Relaxed structures: Si3N4

One point defect at a time was put into Si3N4: N vacancy; Si-on-N antisite; Si vacancy. The perfect cell has 28 atoms. Its lattice was held, and the atoms relaxed.

A neutral N vacancy in Si3N4 (I-43d), 28-atom cell, spin-polarized, relaxed in PBEsol (GPAW):
{"group": "R3", "cell": {"a": 9.155, "c": 11.213}, "sites": [["N", "3a", 0, 0, 0.0377], ["N", "3a", 0, 0, 0.5236], ["N", "3a", 0, 0, 0.7825], ["N", "9b", 0.1455, 0.3561, 0.3231], ["N", "9b", 0.1455, 0.7911, 0.5734], ["N", "9b", 0.147, 0.3551, 0.8229], ["N", "9b", 0.1487, 0.7921, 0.0725], ["Si", "9b", 0.1645, 0.7065, 0.7091], ["Si", "9b", 0.1658, 0.4581, 0.4593], ["Si", "9b", 0.1661, 0.7084, 0.208], ["Si", "9b", 0.1719, 0.4668, 0.9567]]}

A neutral Si-on-N antisite in Si3N4 (I-43d), 28-atom cell, spin-polarized, relaxed in PBEsol (GPAW):
{"group": "R3", "cell": {"a": 9.155, "c": 11.213}, "sites": [["N", "3a", 0, 0, 0.0308], ["N", "3a", 0, 0, 0.5202], ["N", "3a", 0, 0, 0.7816], ["N", "9b", 0.0016, 0.4675, 0.4877], ["N", "9b", 0.1402, 0.8022, 0.0788], ["N", "9b", 0.1446, 0.7918, 0.5751], ["N", "9b", 0.1522, 0.3658, 0.3228], ["Si", "3a", 0, 0, 0.2614], ["Si", "9b", 0.1358, 0.4193, 0.9596], ["Si", "9b", 0.1667, 0.708, 0.2062], ["Si", "9b", 0.1715, 0.7181, 0.7138], ["Si", "9b", 0.181, 0.4612, 0.458]]}

A neutral Si vacancy in Si3N4 (I-43d), 28-atom cell, spin-polarized, relaxed in PBEsol (GPAW):
{"group": "P-4", "cell": {"a": 6.474, "c": 6.474}, "sites": [["N", "4h", 0.0384, 0.2814, 0.0911], ["N", "4h", 0.0391, 0.2111, 0.6562], ["N", "4h", 0.2246, 0.5211, 0.3986], ["N", "4h", 0.2575, 0.523, 0.8439], ["Si", "1b", 0, 0, 0.5], ["Si", "2g", 0, 0.5, 0.2462], ["Si", "4h", 0.1196, 0.7442, 0.8716], ["Si", "4h", 0.2522, 0.3741, 0.6272]]}
